Relaxed structures: Ti4TaRu5

Films of Ti4TaRu5 were cut with (110) or (101) faces. Each has the bulk's composition, and bare surfaces. Indices refer to the conventional cell of the ordered crystal (P4/mmm). On the cubic axes of the simpler crystal in which Ti and Ta aren't told apart, (110) is of the type {110} and (101) is of the type {510}. The in-plane lattice was held at the bulk's, and all atoms relaxed.

The (101) surface of Ti4TaRu5 (P4/mmm), 12.0 Å film, relaxed in r2SCAN:
40
Lattice="15.7401 0 0 0 3.0824 0 0 0 24.417" pbc="T T F"
Ti 8.868 0 6.608
Ru 1.194 1.541 6.676
Ti 12.025 0 7.218
Ru 4.342 1.541 7.294
Ta 15.202 0 7.533
Ru 7.389 1.541 7.707
Ti 2.56 0 8.184
Ru 10.291 1.541 8.261
Ti 5.494 0 8.836
Ru 13.274 1.541 8.825
Ti 8.458 0 9.54
Ru 0.625 1.541 9.468
Ti 11.455 0 10.123
Ru 3.658 1.541 10.115
Ta 14.533 0 10.658
Ru 6.67 1.541 10.723
Ti 1.892 0 11.266
Ru 9.691 1.541 11.321
Ti 4.876 0 11.882
Ru 12.694 1.541 11.922
Ti 7.859 0 12.535
Ru 0.04 1.541 12.495
Ru 3.044 1.541 13.096
Ti 10.842 0 13.151
Ru 6.064 1.541 13.694
Ta 13.942 0 13.759
Ti 1.28 0 14.294
Ru 9.077 1.541 14.302
Ti 4.276 0 14.877
Ru 12.11 1.541 14.949
Ti 7.241 0 15.581
Ru 15.201 1.541 15.592
Ti 10.174 0 16.233
Ru 2.444 1.541 16.156
Ru 5.345 1.541 16.71
Ta 13.273 0 16.884
Ru 8.393 1.541 17.123
Ti 0.71 0 17.199
Ru 11.54 1.541 17.741
Ti 3.867 0 17.809

The (101) surface of Ti4TaRu5 (P4/mmm), 12.0 Å film, relaxed in PBEsol:
40
Lattice="15.6625 0 0 0 3.0607 0 0 0 24.417" pbc="T T F"
Ti 8.836 0 6.647
Ru 1.207 1.53 6.719
Ti 11.966 0 7.23
Ru 4.321 1.53 7.328
Ta 15.118 0 7.574
Ru 7.345 1.53 7.731
Ti 2.551 0 8.219
Ru 10.235 1.53 8.288
Ru 13.202 1.53 8.839
Ti 5.474 0 8.867
Ru 0.633 1.53 9.487
Ti 8.421 0 9.557
Ti 11.398 0 10.132
Ru 3.646 1.53 10.13
Ta 14.458 0 10.668
Ru 6.638 1.53 10.731
Ti 1.884 0 11.276
Ru 9.641 1.53 11.327
Ti 4.852 0 11.888
Ru 12.622 1.53 11.923
Ti 7.82 0 12.529
Ru 0.05 1.53 12.494
Ti 10.788 0 13.141
Ru 3.031 1.53 13.09
Ta 13.876 0 13.749
Ru 6.034 1.53 13.686
Ti 1.274 0 14.285
Ru 9.026 1.53 14.287
Ti 4.251 0 14.86
Ru 12.039 1.53 14.93
Ti 7.198 0 15.55
Ru 15.132 1.53 15.578
Ru 2.437 1.53 16.129
Ti 10.12 0 16.198
Ru 5.327 1.53 16.686
Ta 13.217 0 16.843
Ru 8.351 1.53 17.089
Ti 0.706 0 17.187
Ru 11.465 1.53 17.698
Ti 3.836 0 17.77
